Relaxed structures: LaGa6

Films of LaGa6 with (101) faces were cut to different thicknesses. Each has the bulk's composition, and bare surfaces. The in-plane lattice was held at the bulk's, and all atoms relaxed.

LaGa6 (P4/nbm), relaxed in PBEsol:
{"group": "P4/nbm", "origin": 2, "cell": {"a": 5.974, "c": 7.679}, "sites": [["Ga", "4g", 0.25, 0.25, 0.1618], ["Ga", "8m", 0.0543, 0.5543, 0.3494], ["La", "2c", 0.25, 0.75, 0]]}

The (101) surface of LaGa6 (P4/nbm), 4.7 Å film, relaxed in PBEsol:
14
Lattice="9.7297 0 0 0 5.9745 0 0 0 16.8832" pbc="T T F"
La 8.209 0 6.626
Ga 9.528 2.987 6.56
Ga 7.084 2.988 7.094
Ga 5.43 1.216 7.666
Ga 5.43 4.759 7.665
Ga 1.017 1.256 7.917
Ga 1.017 4.718 7.917
Ga 3.211 1.731 8.967
Ga 3.211 4.244 8.967
Ga 8.526 1.771 9.217
Ga 8.527 4.203 9.218
Ga 6.872 0 9.789
Ga 4.429 0 10.323
La 5.748 2.987 10.257

The (101) surface of LaGa6 (P4/nbm), 7.1 Å film, relaxed in PBEsol:
21
Lattice="9.7297 0 0 0 5.9745 0 0 0 19.2408" pbc="T T F"
Ga 6.578 3.092 6.419
Ga 4.717 1.374 6.794
Ga 4.073 4.155 6.978
La 7.74 5.972 7.139
Ga 1.304 4.412 7.537
Ga 8.881 2.893 7.626
Ga 0.886 0.952 8.202
Ga 5.043 5.921 8.913
Ga 3.141 1.866 8.963
La 6.061 2.99 9.62
Ga 2.971 4.561 9.587
Ga 9.152 4.561 9.654
Ga 8.981 1.866 10.277
Ga 7.079 5.921 10.328
Ga 1.507 0.952 11.039
Ga 3.242 2.893 11.615
Ga 1.089 4.412 11.703
La 4.382 5.972 12.101
Ga 8.05 4.155 12.262
Ga 7.405 1.374 12.447
Ga 5.545 3.092 12.822

The (101) surface of LaGa6 (P4/nbm), 9.4 Å film, relaxed in PBEsol:
28
Lattice="9.7297 0 0 0 5.9745 0 0 0 21.5983" pbc="T T F"
Ga 6.925 3.01 6.286
Ga 5.083 1.305 6.666
Ga 5.125 4.693 6.853
La 7.926 0.028 7.458
Ga 8.881 3.028 7.832
Ga 0.922 4.752 8.342
Ga 0.905 1.306 8.386
Ga 3.286 1.886 8.444
Ga 3.274 4.488 8.935
Ga 5.147 0.139 9.05
La 6.091 3.059 9.609
Ga 8.85 1.765 10.405
Ga 8.839 4.319 10.357
Ga 7.029 0.092 10.606
Ga 3.259 2.895 10.992
Ga 1.439 1.222 11.193
Ga 1.45 4.643 11.241
La 4.197 5.902 11.99
Ga 5.142 2.848 12.549
Ga 7.015 4.474 12.663
Ga 7.003 1.101 13.154
Ga 9.384 1.681 13.212
Ga 9.366 4.21 13.256
Ga 1.407 5.934 13.767
La 2.362 2.96 14.14
Ga 5.164 4.268 14.745
Ga 5.205 1.683 14.932
Ga 3.363 5.952 15.312

The (101) surface of LaGa6 (P4/nbm), 11.8 Å film, relaxed in PBEsol:
35
Lattice="9.7297 0 0 0 5.9745 0 0 0 23.9559" pbc="T T F"
Ga 6.901 2.94 6.204
Ga 5.033 1.276 6.748
Ga 5.055 4.607 6.801
La 7.93 5.927 7.338
Ga 8.848 2.943 7.825
Ga 0.933 4.661 8.247
Ga 0.92 1.22 8.267
Ga 3.268 1.669 8.809
Ga 3.256 4.34 8.948
Ga 5.179 5.963 9.024
La 6.097 2.957 9.651
Ga 8.871 1.703 10.335
Ga 8.876 4.218 10.289
Ga 7.105 5.944 10.479
Ga 1.419 1.26 11.182
Ga 3.287 2.921 11.181
Ga 1.401 4.576 11.238
La 4.227 5.916 11.978
Ga 7.053 4.576 12.718
Ga 7.035 1.26 12.774
Ga 5.168 2.921 12.775
Ga 1.35 5.944 13.477
Ga 9.313 1.703 13.621
Ga 9.308 4.218 13.667
La 2.358 2.957 14.305
Ga 3.276 5.963 14.932
Ga 5.198 4.34 15.008
Ga 5.186 1.669 15.147
Ga 7.534 1.22 15.689
Ga 7.521 4.661 15.709
Ga 9.336 2.943 16.131
La 0.524 5.927 16.618
Ga 3.422 1.276 17.207
Ga 3.4 4.607 17.155
Ga 1.554 2.94 17.752
